Cs3Na3P2 (P3m1)

This crystal was built from Cs3Rb3Bi2 (P3m1) by replacing Rb by Na, then replacing Bi by P.

How was it computed?
HSE06: hybrid DFT (VASP), gave the structure
r2SCAN: meta-GGA DFT (VASP), relaxed for itself
MACE-MPA-0: machine-learned potential, relaxed for itself

Computing times, on virtual CPUs of a shared Intel Xeon server
Method | k-points | One run
HSE06 (VASP) | 4×4×2 | 4 min on 16 CPUs
r2SCAN (VASP) | 5×5×2 | 2.6 min on 1 CPU
SCAN (VASP) | 5×5×2 | 6 min on 1 CPU
PBE0 (VASP) | 3×3×1 | 2.4 min on 2 CPUs
MACE-MPA-0 | n/a | under 1 s on 1 CPU
One run is the wall time to compute the 8-atom cell from scratch, at fixed geometry with those k-points, plus any analysis of its bands, orbitals and charges, which differs between methods. Semilocal runs correct the energies, forces and stresses of HSE06 (VASP) for a coarse k-mesh, and a single run's time leaves them out.

A machine-learned potential finds that this structure, once disturbed, distorts and gains at least 7 meV per atom. The formation energy's elemental references include orthorhombic P. The HSE06 k-mesh is coarse, which can put its gap about 0.05 eV off.

Where are the atoms?
data_Cs3Na3P2
_symmetry_space_group_name_H-M 'P3m1'
_symmetry_Int_Tables_number 156
_cell_length_a 5.059
_cell_length_b 5.059
_cell_length_c 13.948
_cell_angle_alpha 90
_cell_angle_beta 90
_cell_angle_gamma 120
loop_
_atom_site_label
_atom_site_fract_x
_atom_site_fract_y
_atom_site_fract_z
Na1 0.3333 0.6667 0.7864
Na2 0.6667 0.3333 0.1506
Na3 0.6667 0.3333 0.7159
Cs1 0 0 0.9987
Cs2 0 0 0.2963
Cs3 0.3333 0.6667 0.541
P1 0 0 0.7083
P2 0.3333 0.6667 0.1567

What does the calculation predict?
Method | Band gap (eV) | Formation energy (eV/atom) | Volume per atom (Å³) | Bulk modulus (GPa)
HSE06 | 0.16 | −0.242 | 38.64 | n/a
r2SCAN | 0.21 | −0.345 | 37.16 | n/a
MACE-MPA-0 | n/a | −0.239 | 39.37 | 11

The HSE06 gap is so narrow that the bands may be crossed or inverted. PBE0 typically makes a semiconductor's gap 0.5 eV too wide. The hybrid PBE0 in the program VASP disagrees on the band gap, giving 0.78 eV.

What is known of its stability?
At 0 K, MACE-MPA-0 finds no imaginary vibration in a supercell of 32 atoms.